Relaxed structures: IrRh2Ni2Al5

Films of IrRh2Ni2Al5 with (110) faces were cut to different thicknesses. Each has the bulk's composition, and bare surfaces. Indices refer to the conventional cell of the ordered crystal (P4/mmm). The in-plane lattice was held at the bulk's, and all atoms relaxed.

IrRh2Ni2Al5 (P4/mmm), relaxed in PBEsol (VASP):
{"group": "P4/mmm", "cell": {"a": 2.943, "c": 14.618}, "sites": [["Al", "1c", 0.5, 0.5, 0], ["Al", "2h", 0.5, 0.5, 0.2059], ["Al", "2h", 0.5, 0.5, 0.3949], ["Ir", "1b", 0, 0, 0.5], ["Ni", "2g", 0, 0, 0.2997], ["Rh", "2g", 0, 0, 0.1028]]}

The (110) surface of IrRh2Ni2Al5 (P4/mmm), 4.2 Å film, relaxed in r2SCAN (VASP):
20
Lattice="14.5927 0 0 0 4.1713 0 0 0 15.081" pbc="T T F"
Al 5.877 0 6.408
Al 8.716 0 6.408
Al 0 0 6.517
Al 2.998 0 6.496
Al 11.595 0 6.496
Rh 1.54 2.086 6.524
Ir 7.296 2.086 6.52
Rh 13.053 2.086 6.524
Ni 4.458 2.086 6.634
Ni 10.135 2.086 6.634
Ni 4.458 0 8.447
Ni 10.135 0 8.447
Rh 1.54 0 8.557
Ir 7.296 0 8.561
Rh 13.053 0 8.557
Al 0 2.086 8.564
Al 2.998 2.086 8.585
Al 11.595 2.086 8.585
Al 5.877 2.086 8.673
Al 8.716 2.086 8.673

The (110) surface of IrRh2Ni2Al5 (P4/mmm), 4.2 Å film, relaxed in PBEsol (VASP):
20
Lattice="14.6192 0 0 0 4.1617 0 0 0 15.081" pbc="T T F"
Al 5.885 0 6.387
Al 8.734 0 6.387
Al 0 0 6.494
Al 2.996 0 6.477
Al 11.623 0 6.477
Rh 1.537 2.081 6.538
Ir 7.31 2.081 6.532
Rh 13.082 2.081 6.538
Ni 4.466 2.081 6.653
Ni 10.153 2.081 6.653
Ni 4.466 0 8.428
Ni 10.153 0 8.428
Rh 1.537 0 8.543
Ir 7.31 0 8.549
Rh 13.082 0 8.543
Al 0 2.081 8.587
Al 2.996 2.081 8.604
Al 11.623 2.081 8.604
Al 5.885 2.081 8.695
Al 8.734 2.081 8.695

The (110) surface of IrRh2Ni2Al5 (P4/mmm), 6.2 Å film, relaxed in r2SCAN (VASP):
30
Lattice="14.5927 0 0 0 4.1713 0 0 0 17.162" pbc="T T F"
Al 0 0 6.437
Al 3.012 0 6.447
Al 5.839 0 6.382
Al 8.754 0 6.382
Al 11.581 0 6.447
Ir 7.296 2.086 6.547
Rh 1.53 2.086 6.559
Ni 4.414 2.086 6.646
Ni 10.179 2.086 6.646
Rh 13.062 2.086 6.559
Rh 1.512 0 8.581
Ni 4.422 0 8.581
Ir 7.296 0 8.581
Ni 10.171 0 8.581
Rh 13.08 0 8.581
Al 0 2.086 8.581
Al 2.979 2.086 8.581
Al 5.829 2.086 8.581
Al 8.764 2.086 8.581
Al 11.614 2.086 8.581
Ni 4.414 2.086 10.516
Ni 10.179 2.086 10.516
Rh 1.53 2.086 10.603
Ir 7.296 2.086 10.615
Rh 13.062 2.086 10.603
Al 0 0 10.725
Al 3.012 0 10.715
Al 11.581 0 10.715
Al 5.839 0 10.78
Al 8.754 0 10.78

The (110) surface of IrRh2Ni2Al5 (P4/mmm), 6.2 Å film, relaxed in PBEsol (VASP):
30
Lattice="14.6192 0 0 0 4.1617 0 0 0 17.162" pbc="T T F"
Al 0 0 6.425
Al 3.005 0 6.442
Al 5.849 0 6.377
Al 8.77 0 6.377
Al 11.614 0 6.442
Rh 1.529 2.081 6.568
Ni 4.42 2.081 6.649
Ir 7.31 2.081 6.555
Ni 10.199 2.081 6.649
Rh 13.091 2.081 6.568
Rh 1.511 0 8.581
Ni 4.428 0 8.581
Ir 7.31 0 8.581
Ni 10.191 0 8.581
Rh 13.108 0 8.581
Al 0 2.081 8.581
Al 2.981 2.081 8.581
Al 5.835 2.081 8.581
Al 8.784 2.081 8.581
Al 11.638 2.081 8.581
Ni 4.42 2.081 10.513
Ni 10.199 2.081 10.513
Rh 1.529 2.081 10.594
Ir 7.31 2.081 10.607
Rh 13.091 2.081 10.594
Al 0 0 10.737
Al 3.005 0 10.72
Al 11.614 0 10.72
Al 5.849 0 10.785
Al 8.77 0 10.785

The (110) surface of IrRh2Ni2Al5 (P4/mmm), 8.3 Å film, relaxed in r2SCAN (VASP):
40
Lattice="14.5927 0 0 0 4.1713 0 0 0 19.2431" pbc="T T F"
Al 0 0 6.42
Al 3.01 0 6.438
Al 5.839 0 6.38
Al 8.753 0 6.38
Al 11.582 0 6.438
Rh 1.54 2.086 6.548
Rh 13.052 2.086 6.548
Ni 4.42 2.086 6.606
Ir 7.296 2.086 6.559
Ni 10.173 2.086 6.606
Al 0 2.086 8.536
Rh 1.508 0 8.608
Ni 4.397 0 8.615
Ir 7.296 0 8.621
Ni 10.196 0 8.615
Rh 13.085 0 8.608
Al 2.99 2.086 8.56
Al 5.797 2.086 8.558
Al 8.796 2.086 8.558
Al 11.603 2.086 8.56
Rh 1.508 2.086 10.635
Ni 4.397 2.086 10.628
Ir 7.296 2.086 10.622
Ni 10.196 2.086 10.628
Rh 13.085 2.086 10.635
Al 0 0 10.707
Al 2.99 0 10.683
Al 5.797 0 10.685
Al 8.796 0 10.685
Al 11.603 0 10.683
Ni 4.42 0 12.637
Ni 10.173 0 12.637
Rh 1.54 0 12.695
Ir 7.296 0 12.684
Rh 13.052 0 12.695
Al 0 2.086 12.823
Al 3.01 2.086 12.806
Al 11.582 2.086 12.806
Al 5.839 2.086 12.863
Al 8.753 2.086 12.863

The (110) surface of IrRh2Ni2Al5 (P4/mmm), 8.3 Å film, relaxed in PBEsol (VASP):
40
Lattice="14.6192 0 0 0 4.1617 0 0 0 19.2431" pbc="T T F"
Al 0 0 6.41
Al 3.006 0 6.433
Al 5.848 0 6.377
Al 8.772 0 6.377
Al 11.613 0 6.433
Rh 1.538 2.081 6.562
Ni 4.424 2.081 6.614
Ir 7.31 2.081 6.572
Ni 10.195 2.081 6.614
Rh 13.081 2.081 6.562
Al 0 2.081 8.545
Rh 1.508 0 8.61
Ni 4.401 0 8.611
Ir 7.31 0 8.623
Ni 10.218 0 8.611
Rh 13.111 0 8.61
Al 2.992 2.081 8.568
Al 5.802 2.081 8.566
Al 8.817 2.081 8.566
Al 11.627 2.081 8.568
Rh 1.508 2.081 10.633
Ni 4.401 2.081 10.632
Ir 7.31 2.081 10.621
Ni 10.218 2.081 10.632
Rh 13.111 2.081 10.633
Al 0 0 10.698
Al 2.992 0 10.676
Al 5.802 0 10.677
Al 8.817 0 10.677
Al 11.627 0 10.676
Ni 4.424 0 12.629
Ni 10.195 0 12.629
Rh 1.538 0 12.681
Ir 7.31 0 12.671
Rh 13.081 0 12.681
Al 0 2.081 12.833
Al 3.006 2.081 12.81
Al 11.613 2.081 12.81
Al 5.848 2.081 12.866
Al 8.772 2.081 12.866
